TiV2CN2 (P3m1)

TiV2CN2 was derived from TiW2CN2 (P3m1; itself made from WN by substitution) by replacing W by V.

How was it computed?
Our DFT code relaxed the cell in r2SCAN, with our DFT code's soft PAW datasets, plane waves to 500 eV, Gaussian smearing of 0.1 eV. A copy was also relaxed with the hybrid HSE06 (our DFT code), PBEsol (our DFT code) and the machine-learned potential PET-OMat-S.

Computing times, on virtual CPUs of a shared AMD EPYC server
Method | k-points | One run
r2SCAN (our DFT code) | 14×14×4 | 85 s on 1 CPU
PBEsol (our DFT code) | 14×14×4 | 85 s on 1 CPU
r2SCAN+rVV10 (our DFT code) | 14×14×4 | 50 s on 1 CPU
HSE06 (our DFT code) | 11×11×3 | 48 s on 4 CPUs
PET-OMat-S | n/a | under 1 s on 1 CPU
PBEsol+DMFT (w2dynamics) | 20×20×6 | not given
One run is the wall time to compute the 6-atom cell from scratch, at fixed geometry with those k-points, plus any analysis of its bands, orbitals and charges, which differs between methods. DMFT's k-points and times are for primitive cells, which can have fewer atoms, and one run covers its bands and all the iterations of its loop.

r2SCAN tends to overstate a metal's moments. The formation energy's elemental references include diamond-cubic C. HSE06 tends to make a metal's bands too wide and its moments too large, so a GGA is often nearer to measurement. The density of states is a broadened average over interpolated bands, and can be 20% or more from the value at the Fermi level itself. The spins were started parallel, and another order may lie lower.

What does the calculation predict?
Property | r2SCAN | HSE06 | PBEsol | PET-OMat-S
Formation energy (eV/atom) | −0.999 | −0.957 | −0.979 | −0.931
Spin moment per atom (μB) | 0.26 | 0.32 | 0.10 | n/a
Volume per atom (Å³) | 9.18 | 9.03 | 8.97 | 9.21
Bulk modulus (GPa) | n/a | 311 | 305 | 297
Density of states at E_F (states/eV per atom) | 0.46 | 0.19 | 0.69 | n/a
Shear modulus (GPa) | n/a | 210 | 187 | 188

It has no band gap in r2SCAN, and the states at the Fermi level are mainly V d and Ti d. It has none in HSE06 either. RPA@PBEsol in the program VASP has no result, as its orbitals don't keep the cell's spin state. Dynamical mean-field theory (PBEsol+DMFT in w2dynamics; U = 4.6 eV and J = 0.57 eV on Ti d; U = 5.8 eV and J = 0.64 eV on V d; a static U of 6 eV on N p) describes the paramagnet at 600 K. Such results depend on U and J, and some true Mott insulators stay metals. The paramagnet is a Fermi liquid. It has a mass enhancement of 1.3 and no large unscreened d moment.

What is known of its stability?
At 0 K, r2SCAN finds no imaginary vibration at the zone centre.

Where are the atoms?
Trigonal, P3m1 (No. 156), with a = 2.815 Å, c = 8.030 Å
C 1a (0, 0, 0.655)
N 1a (0, 0, 0.013), 1a (0, 0, 0.329)
Ti 1b (1/3, 2/3, 0.835)
V 1b (1/3, 2/3, 0.170), 1b (1/3, 2/3, 0.498)